Relaxed structures: SrPbW2O8

In SrPbW2O8, every O atom was replaced by S or Se. Each began in the structure of SrPbW2O8, and the atoms and the lattice relaxed within its symmetry.

SrPbW2S8 (I-4), relaxed in PBEsol (VASP):
{"group": "I-4", "cell": {"a": 6.213, "c": 15.472}, "sites": [["Pb", "2a", 0, 0, 0], ["S", "8g", 0.1298, 0.7598, 0.8308], ["S", "8g", 0.13, 0.2654, 0.4219], ["Sr", "2c", 0, 0.5, 0.25], ["W", "2b", 0, 0, 0.5], ["W", "2d", 0, 0.5, 0.75]]}

SrPbW2S8 (I-4), relaxed in r2SCAN (VASP):
{"group": "I-4", "cell": {"a": 6.314, "c": 15.694}, "sites": [["Pb", "2a", 0, 0, 0], ["S", "8g", 0.1305, 0.7557, 0.8289], ["S", "8g", 0.1318, 0.2592, 0.4229], ["Sr", "2c", 0, 0.5, 0.25], ["W", "2b", 0, 0, 0.5], ["W", "2d", 0, 0.5, 0.75]]}

SrPbW2Se8 (I-4), relaxed in PBEsol (VASP):
{"group": "I-4", "cell": {"a": 6.439, "c": 16.402}, "sites": [["Pb", "2a", 0, 0, 0], ["Se", "8g", 0.13, 0.2735, 0.4225], ["Se", "8g", 0.1319, 0.7629, 0.8318], ["Sr", "2c", 0, 0.5, 0.25], ["W", "2b", 0, 0, 0.5], ["W", "2d", 0, 0.5, 0.75]]}

SrPbW2Se8 (I-4), relaxed in r2SCAN (VASP):
{"group": "I-4", "cell": {"a": 6.549, "c": 16.698}, "sites": [["Pb", "2a", 0, 0, 0], ["Se", "8g", 0.1339, 0.7584, 0.8293], ["Se", "8g", 0.1339, 0.2651, 0.4236], ["Sr", "2c", 0, 0.5, 0.25], ["W", "2b", 0, 0, 0.5], ["W", "2d", 0, 0.5, 0.75]]}
